Relaxed structures: TiTaMo3

Films of TiTaMo3 were cut with (010), (100) or (110) faces. Each has the bulk's composition, and bare surfaces. Indices refer to the conventional cell of the ordered crystal (Fmm2). The in-plane lattice was held at the bulk's, and all atoms relaxed.

The (100) surface of TiTaMo3 (Fmm2), 9.5 Å film, relaxed in r2SCAN:
30
Lattice="4.5787 0 0 -2.2893 11.0754 0 0 0 20.8972" pbc="T T F"
Ta 0 6.867 6.485
Ti 0 2.21 6.551
Mo 2.289 4.434 6.642
Mo 2.289 8.652 6.572
Mo 2.289 0 6.705
Mo 0 0.006 8.02
Mo 0 4.403 7.967
Ti 2.289 2.199 8.073
Ta 2.289 6.605 8.065
Mo 0 8.944 8.079
Ti 0 2.202 9.606
Ta 0 6.633 9.619
Mo 2.289 8.921 9.629
Mo 2.289 4.382 9.675
Mo 0 11.07 9.699
Mo 0 4.382 11.222
Mo 2.289 11.07 11.199
Ti 2.289 2.202 11.291
Ta 2.289 6.633 11.278
Mo 0 8.921 11.268
Ti 0 2.199 12.825
Ta 0 6.605 12.832
Mo 2.289 8.944 12.818
Mo 2.289 0.006 12.877
Mo 2.289 4.403 12.931
Mo 0 0 14.192
Ti 2.289 2.21 14.346
Mo 0 4.434 14.255
Mo 0 8.652 14.325
Ta 2.289 6.867 14.412

The (100) surface of TiTaMo3 (Fmm2), 9.5 Å film, relaxed in PBEsol:
30
Lattice="4.5429 0 0 -2.2714 11.0042 0 0 0 20.8972" pbc="T T F"
Ta 0 6.824 6.515
Ti 0 2.191 6.567
Mo 2.271 8.653 6.622
Mo 2.271 0.005 6.725
Mo 2.271 4.337 6.683
Mo 0 0.011 8.045
Mo 0 4.368 7.995
Ti 2.271 2.184 8.098
Ta 2.271 6.56 8.065
Mo 0 8.894 8.094
Ti 0 2.187 9.618
Ta 0 6.594 9.615
Mo 2.271 8.86 9.638
Mo 2.271 0.003 9.7
Mo 2.271 4.354 9.672
Mo 0 0.003 11.197
Mo 0 4.354 11.225
Ti 2.271 2.187 11.279
Ta 2.271 6.594 11.282
Mo 0 8.86 11.259
Ti 0 2.184 12.799
Ta 0 6.56 12.832
Mo 2.271 8.894 12.803
Mo 2.271 0.011 12.852
Mo 2.271 4.368 12.903
Mo 0 0.005 14.172
Mo 0 4.337 14.214
Ti 2.271 2.191 14.33
Mo 0 8.653 14.275
Ta 2.271 6.824 14.382

The (110) surface of TiTaMo3 (Fmm2), 10.4 Å film, relaxed in r2SCAN:
40
Lattice="22.1508 0 0 0 2.7884 0 0 0 22.0773" pbc="T T F"
Mo 6.696 0.731 6.596
Ta 15.577 0.872 6.599
Ti 19.906 0.913 6.623
Mo 1.995 0.788 6.669
Mo 11.215 0.773 6.714
Ta 4.385 1.812 7.609
Ti 8.911 1.928 7.685
Mo 13.336 1.769 7.846
Mo 17.768 1.804 7.83
Mo 22.052 1.769 7.859
Mo 6.669 2.764 8.938
Mo 2.142 2.746 9.024
Ti 19.892 2.669 9.11
Mo 11.1 2.767 9.064
Ta 15.564 2.702 9.154
Ta 4.43 0.867 10.278
Ti 8.861 0.893 10.328
Mo 22.148 0.844 10.41
Mo 13.247 0.864 10.414
Mo 17.766 0.812 10.501
Mo 6.691 1.79 11.576
Mo 2.172 1.739 11.663
Ti 19.937 1.709 11.75
Mo 11.073 1.759 11.667
Ta 15.505 1.735 11.799
Ta 4.488 2.689 12.924
Mo 0.024 2.624 13.014
Ti 8.816 2.722 12.967
Mo 13.217 2.645 13.053
Mo 17.744 2.627 13.139
Mo 2.26 0.833 14.231
Mo 6.692 0.798 14.247
Mo 10.977 0.833 14.218
Ti 19.986 0.674 14.393
Ta 15.461 0.79 14.468
Mo 0.139 1.829 15.363
Mo 13.07 1.814 15.408
Ta 4.501 1.731 15.478
Ti 8.83 1.689 15.454
Mo 17.772 1.871 15.481

The (110) surface of TiTaMo3 (Fmm2), 10.4 Å film, relaxed in PBEsol:
40
Lattice="22.0083 0 0 0 2.7666 0 0 0 22.0773" pbc="T T F"
Mo 6.662 0.735 6.634
Ta 15.478 0.856 6.628
Mo 1.982 0.788 6.7
Mo 11.136 0.775 6.743
Ti 19.771 0.918 6.661
Ta 4.359 1.795 7.632
Ti 8.854 1.892 7.717
Mo 13.245 1.756 7.861
Mo 17.657 1.787 7.865
Mo 21.909 1.764 7.884
Mo 2.126 2.721 9.045
Mo 6.632 2.735 8.967
Mo 11.024 2.739 9.083
Ti 19.772 2.661 9.132
Ta 15.458 2.678 9.165
Ta 4.402 0.857 10.285
Ti 8.807 0.881 10.339
Mo 22 0.837 10.418
Mo 13.161 0.853 10.417
Mo 17.656 0.81 10.503
Mo 6.652 1.772 11.574
Mo 2.156 1.729 11.66
Mo 10.996 1.745 11.659
Ti 19.811 1.701 11.738
Ta 15.406 1.725 11.793
Ta 4.454 2.671 12.913
Ti 8.768 2.688 12.945
Mo 0.02 2.609 12.994
Mo 13.131 2.628 13.032
Mo 17.636 2.614 13.11
Mo 2.241 0.826 14.216
Mo 6.653 0.795 14.212
Mo 10.905 0.818 14.193
Ti 19.858 0.69 14.36
Ta 15.363 0.787 14.445
Mo 0.132 1.807 15.334
Ta 4.474 1.726 15.449
Ti 8.767 1.664 15.416
Mo 12.986 1.794 15.377
Mo 17.666 1.847 15.443
